Relaxed structures: Ti2RuCu

In Ti2RuCu, every Cu atom was replaced by Al or Mo. Each began in the structure of Ti2RuCu, and the atoms and the lattice relaxed within its symmetry.

Ti2RuCu (P4/mmm), relaxed in LDA (GPAW):
{"group": "P4/mmm", "cell": {"a": 3.029, "c": 5.938}, "sites": [["Cu", "1c", 0.5, 0.5, 0], ["Ru", "1d", 0.5, 0.5, 0.5], ["Ti", "2g", 0, 0, 0.2502]]}

Ti2RuAl (P4/mmm), relaxed in PBEsol (VASP):
{"group": "P4/mmm", "cell": {"a": 3.114, "c": 6.145}, "sites": [["Al", "1c", 0.5, 0.5, 0], ["Ru", "1d", 0.5, 0.5, 0.5], ["Ti", "2g", 0, 0, 0.2649]]}

Ti2RuAl (P4/mmm), relaxed in LDA (GPAW):
{"group": "P4/mmm", "cell": {"a": 3.086, "c": 6.092}, "sites": [["Al", "1c", 0.5, 0.5, 0], ["Ru", "1d", 0.5, 0.5, 0.5], ["Ti", "2g", 0, 0, 0.2651]]}

Ti2RuMo (P4/mmm), relaxed in LDA (GPAW):
{"group": "P4/mmm", "cell": {"a": 3.044, "c": 6.175}, "sites": [["Mo", "1c", 0.5, 0.5, 0], ["Ru", "1d", 0.5, 0.5, 0.5], ["Ti", "2g", 0, 0, 0.2554]]}

Ti2RuAl (P4/mmm), held on the lattice of Ti2RuCu, relaxed in PBEsol (VASP):
{"group": "P4/mmm", "cell": {"a": 3.054, "c": 6.021}, "sites": [["Al", "1c", 0.5, 0.5, 0], ["Ru", "1d", 0.5, 0.5, 0.5], ["Ti", "2g", 0, 0, 0.2619]]}

Ti2RuAl (P4/mmm), held on the lattice of Ti2RuCu, relaxed in LDA (GPAW):
{"group": "P4/mmm", "cell": {"a": 3.029, "c": 5.938}, "sites": [["Al", "1c", 0.5, 0.5, 0], ["Ru", "1d", 0.5, 0.5, 0.5], ["Ti", "2g", 0, 0, 0.2616]]}
